Relaxed structures: La3Al2I2

One point defect at a time was put into La3Al2I2: Al vacancy (9-fold site); Al-on-I antisite (next to 1 I and 4 La); Al-on-I antisite (next to 5 La). The perfect cell has 28 atoms. Its lattice was held, and the atoms relaxed.

La3Al2I2 (P-1), relaxed in r2SCAN:
{"group": "P-1", "cell": {"a": 4.352, "b": 10.226, "c": 11.332, "alpha": 104.68, "beta": 101.07, "gamma": 102.28}, "sites": [["Al", "2i", 0.0699, 0.2282, 0.9125], ["Al", "2i", 0.4585, 0.8857, 0.0307], ["I", "2i", 0.2001, 0.8412, 0.5587], ["I", "2i", 0.4008, 0.4801, 0.3251], ["La", "2i", 0.1557, 0.1211, 0.1904], ["La", "2i", 0.2255, 0.549, 0.8985], ["La", "2i", 0.4428, 0.1883, 0.6974]]}

A neutral Al vacancy (9-fold site) in La3Al2I2 (P-1), 28-atom cell, relaxed in r2SCAN:
27
Lattice="0 -8.7033 0 9.9919 -2.1758 -0.0209 3.4356 2.1758 10.5769" pbc="T T T"
Al 1.278 -6.605 0.376
Al 1.311 -2.083 0.352
Al 2.556 -4.351 0.88
La 5.83 -8.65 0.974
La 5.867 -4.325 1.086
La 9.456 -6.519 2.005
La 9.41 -2.166 2.007
La 2.937 -2.201 3.146
La 2.935 -6.443 3.178
I 6.309 -6.534 3.425
I 6.295 -2.078 3.394
I 9.939 -4.352 4.645
I 9.929 -8.697 4.663
I 3.469 -4.327 5.884
I 3.496 0 5.9
I 7.114 -2.307 7.09
I 7.084 -6.564 7.19
La 10.475 -6.519 7.375
La 10.495 -2.192 7.354
La 3.95 -6.523 8.536
La 4.014 -2.175 8.58
La 7.59 -0.156 9.442
La 7.607 -4.361 9.548
Al 10.843 -4.341 9.63
Al 10.832 0.008 9.639
Al 12.215 -2.163 10.247
Al 12.183 -6.52 10.26

A neutral Al vacancy (9-fold site) in La3Al2I2 (P-1), 28-atom cell, relaxed in PBEsol:
27
Lattice="0 -8.5826 0 9.8481 -2.1457 0.0017 3.4094 2.1457 10.2392" pbc="T T T"
Al 1.303 -6.587 0.41
Al 1.306 -1.994 0.408
La 5.65 -8.571 0.883
Al 2.5 -4.29 0.911
La 5.742 -4.298 0.997
La 9.286 -6.441 2.006
La 9.2 -2.14 2.026
La 2.883 -6.388 3.196
La 2.875 -2.164 3.169
I 6.187 -6.494 3.285
I 6.156 -2.083 3.268
I 9.729 -8.579 4.541
I 9.726 -4.297 4.53
I 3.507 -4.26 5.695
I 3.52 -0.016 5.718
I 7.053 -2.182 6.88
I 7.038 -6.428 6.978
La 10.37 -2.152 7.047
La 10.368 -6.435 7.052
La 3.95 -6.432 8.205
La 4.03 -2.152 8.283
La 7.545 -0.084 9.218
Al 10.738 -4.296 9.301
La 7.57 -4.234 9.256
Al 10.715 0.004 9.308
Al 12.049 -6.444 9.938
Al 12.083 -2.138 9.914

A neutral Al-on-I antisite (next to 1 I and 4 La) in La3Al2I2 (P-1), 28-atom cell, relaxed in r2SCAN:
28
Lattice="0 -8.7033 0 9.9919 -2.1758 -0.0209 3.4356 2.1758 10.5769" pbc="T T T"
Al 1.262 -6.513 0.317
Al 1.249 -2.191 0.324
Al 2.696 -4.35 0.709
Al 2.476 -8.701 0.993
La 5.857 -8.729 0.95
La 5.962 -4.324 0.956
La 9.453 -6.533 1.928
La 9.368 -2.167 1.967
La 2.875 -6.497 3.148
La 2.89 -2.204 3.156
I 6.252 -6.53 3.344
I 6.268 -2.169 3.483
I 9.871 -8.705 4.618
I 9.881 -4.356 4.616
I 3.495 -4.363 5.838
I 3.389 0.007 5.828
I 7.125 -6.532 6.998
La 10.504 -6.546 7.29
La 10.336 -2.17 7.388
La 4.014 -2.168 8.431
Al 7.142 -2.162 8.374
La 4.024 -6.543 8.478
La 7.642 -4.695 9.596
Al 10.923 -4.373 9.572
Al 10.928 0.02 9.584
La 7.642 0.357 9.622
Al 12.242 -6.528 10.136
Al 12.221 -2.181 10.137

A neutral Al-on-I antisite (next to 1 I and 4 La) in La3Al2I2 (P-1), 28-atom cell, relaxed in PBEsol:
28
Lattice="0 -8.5826 0 9.8481 -2.1457 0.0017 3.4094 2.1457 10.2392" pbc="T T T"
Al 1.236 -6.417 0.328
Al 1.229 -2.173 0.34
Al 2.677 -4.294 0.701
La 5.873 -4.243 0.949
Al 2.442 -8.584 1.007
La 5.76 -8.61 0.956
La 9.277 -6.441 1.94
La 9.21 -2.141 1.97
La 2.837 -6.402 3.139
La 2.861 -2.181 3.151
I 6.159 -6.43 3.277
I 6.184 -2.132 3.438
I 9.685 -8.585 4.491
I 9.701 -4.293 4.486
I 3.407 0.015 5.634
I 3.51 -4.311 5.657
I 7.055 -6.445 6.774
La 10.364 -6.451 6.982
La 10.25 -2.139 7.06
Al 7.071 -2.14 8.024
La 3.972 -2.14 8.114
La 4.02 -6.452 8.161
La 7.56 -4.635 9.326
Al 10.763 -4.306 9.258
Al 10.78 0.018 9.256
La 7.568 0.341 9.34
Al 12.083 -6.434 9.807
Al 12.073 -2.151 9.807

A neutral Al-on-I antisite (next to 5 La) in La3Al2I2 (P-1), 28-atom cell, relaxed in r2SCAN:
28
Lattice="0 -8.7033 0 9.9919 -2.1758 -0.0209 3.4356 2.1758 10.5769" pbc="T T T"
Al 1.253 -6.529 0.363
Al 1.261 -2.176 0.352
Al 2.609 -8.708 0.944
Al 2.618 -4.349 0.981
La 5.857 -8.696 1.117
La 5.861 -4.353 1.133
La 9.407 -6.52 1.967
La 9.417 -2.183 1.971
La 2.88 -6.605 3.406
La 2.888 -2.096 3.413
I 6.321 -6.521 3.463
I 6.335 -2.176 3.459
I 9.8 -8.658 4.623
I 9.81 -4.399 4.624
I 3.593 -4.352 5.884
Al 3.395 0.005 5.892
I 7.166 -6.504 7.116
I 7.128 -2.202 7.119
La 10.61 -2.176 7.198
La 10.553 -6.53 7.301
La 3.996 -6.565 8.445
La 3.982 -2.138 8.445
La 7.58 -0.016 9.442
La 7.618 -4.343 9.487
Al 10.839 -4.351 9.632
Al 10.818 0 9.636
Al 12.2 -6.535 10.171
Al 12.189 -2.168 10.201

A neutral Al-on-I antisite (next to 5 La) in La3Al2I2 (P-1), 28-atom cell, relaxed in PBEsol:
28
Lattice="0 -8.5826 0 9.8481 -2.1457 0.0017 3.4094 2.1457 10.2392" pbc="T T T"
Al 1.22 -6.438 0.382
Al 1.219 -2.151 0.391
Al 2.548 -8.591 0.962
La 5.737 -8.557 1.036
Al 2.58 -4.291 0.99
La 5.784 -4.284 1.087
La 9.234 -6.435 1.977
La 9.238 -2.146 1.983
La 2.837 -6.494 3.355
I 6.2 -6.448 3.37
La 2.839 -2.087 3.362
I 6.202 -2.101 3.362
I 9.629 -8.555 4.501
I 9.633 -4.318 4.496
I 3.618 -4.292 5.698
Al 3.449 0.004 5.753
I 7.117 -6.411 6.895
I 7.084 -2.205 6.906
La 10.431 -2.15 6.915
La 10.432 -6.435 6.978
La 4.022 -6.446 8.157
La 4.006 -2.135 8.159
La 7.55 -4.311 9.246
La 7.488 -0.018 9.173
Al 10.719 -4.287 9.289
Al 10.686 0.003 9.293
Al 12.049 -6.443 9.838
Al 12.057 -2.134 9.818

A neutral Al-on-I antisite (next to 5 La) in La3Al2I2 (P-1), 28-atom cell, relaxed in r2SCAN+D3(BJ):
28
Lattice="0 -8.6401 0 9.9332 -2.16 -0.0154 3.421 2.16 10.464" pbc="T T T"
Al 1.243 -6.482 0.361
Al 1.25 -2.161 0.356
Al 2.582 -8.645 0.95
Al 2.593 -4.319 0.986
La 5.804 -8.629 1.092
La 5.814 -4.32 1.111
La 9.338 -6.474 1.965
La 9.349 -2.166 1.971
La 2.86 -6.552 3.389
I 6.277 -6.476 3.436
I 6.289 -2.154 3.431
La 2.867 -2.087 3.395
I 9.72 -8.599 4.585
I 9.728 -4.363 4.586
I 3.609 -4.32 5.816
Al 3.4 0.005 5.839
I 7.135 -6.46 7.038
I 7.102 -2.189 7.041
La 10.541 -2.16 7.104
La 10.503 -6.482 7.197
La 3.997 -6.513 8.344
La 3.984 -2.127 8.345
La 7.594 -4.317 9.405
La 7.554 -0.016 9.359
Al 10.791 -4.319 9.515
Al 10.77 0.001 9.519
Al 12.135 -6.487 10.063
Al 12.128 -2.152 10.082
